Relaxed structures: TaS2

In TaS2, one S atom in 16 (site 2 of 2) was replaced by N, Cl or I. All runs used one cell of 24 atoms, in which the atoms and the lattice relaxed.

N substituting for S (site 2 of 2) in TaS2 (R-3m), 1 in 16, relaxed in PBE+D3(BJ) (VASP):
{"group": "R3m", "cell": {"a": 6.641, "c": 35.232}, "sites": [["N", "3a", 0, 0, 0.1115], ["S", "3a", 0, 0, 0.293], ["S", "3a", 0, 0, 0.7108], ["S", "3a", 0, 0, 0.8719], ["S", "9b", 0.0004, 0.5002, 0.293], ["S", "9b", 0.0008, 0.5004, 0.8717], ["S", "9b", 0.1676, 0.3353, 0.0408], ["S", "9b", 0.1677, 0.3355, 0.4628], ["Ta", "3a", 0, 0, 0.4187], ["Ta", "3a", 0, 0, 0.5821], ["Ta", "9b", 0.0005, 0.5003, 0.5824], ["Ta", "9b", 0.175, 0.35, 0.7533]]}

Cl substituting for S (site 2 of 2) in TaS2 (R-3m), 1 in 16, relaxed in PBE+D3(BJ) (VASP):
{"group": "R3m", "cell": {"a": 6.7, "c": 35.225}, "sites": [["Cl", "3a", 0, 0, 0.876], ["S", "3a", 0, 0, 0.128], ["S", "3a", 0, 0, 0.299], ["S", "3a", 0, 0, 0.7072], ["S", "9b", 0, 0.5, 0.1278], ["S", "9b", 0.0002, 0.5001, 0.7074], ["S", "9b", 0.1684, 0.3368, 0.2039], ["S", "9b", 0.1686, 0.3373, 0.6236], ["Ta", "3a", 0, 0, 0.4178], ["Ta", "3a", 0, 0, 0.5826], ["Ta", "9b", 0.1669, 0.3338, 0.7508], ["Ta", "9b", 0.1883, 0.3766, 0.9163]]}

I substituting for S (site 2 of 2) in TaS2 (R-3m), 1 in 16, relaxed in PBE+D3(BJ) (VASP):
{"group": "R3m", "cell": {"a": 6.744, "c": 35.849}, "sites": [["I", "3a", 0, 0, 0.8679], ["S", "3a", 0, 0, 0.1262], ["S", "3a", 0, 0, 0.3006], ["S", "3a", 0, 0, 0.7073], ["S", "9b", 0.0011, 0.5006, 0.707], ["S", "9b", 0.0022, 0.5011, 0.1253], ["S", "9b", 0.1687, 0.3375, 0.2071], ["S", "9b", 0.1691, 0.3382, 0.6246], ["Ta", "3a", 0, 0, 0.4159], ["Ta", "3a", 0, 0, 0.5852], ["Ta", "9b", 0.1673, 0.3346, 0.7498], ["Ta", "9b", 0.1891, 0.3782, 0.9185]]}

I substituting for S (site 2 of 2) in TaS2 (R-3m), 1 in 16, relaxed in r2SCAN+rVV10 (VASP):
{"group": "R3m", "cell": {"a": 6.834, "c": 36.694}, "sites": [["I", "3a", 0, 0, 0.87], ["S", "3a", 0, 0, 0.1241], ["S", "3a", 0, 0, 0.2999], ["S", "3a", 0, 0, 0.7087], ["S", "9b", 0.0011, 0.5006, 0.7086], ["S", "9b", 0.0017, 0.5008, 0.1234], ["S", "9b", 0.1692, 0.3383, 0.6227], ["S", "9b", 0.1694, 0.3389, 0.2089], ["Ta", "3a", 0, 0, 0.4157], ["Ta", "3a", 0, 0, 0.5861], ["Ta", "9b", 0.1671, 0.3342, 0.7495], ["Ta", "9b", 0.1928, 0.3856, 0.9186]]}
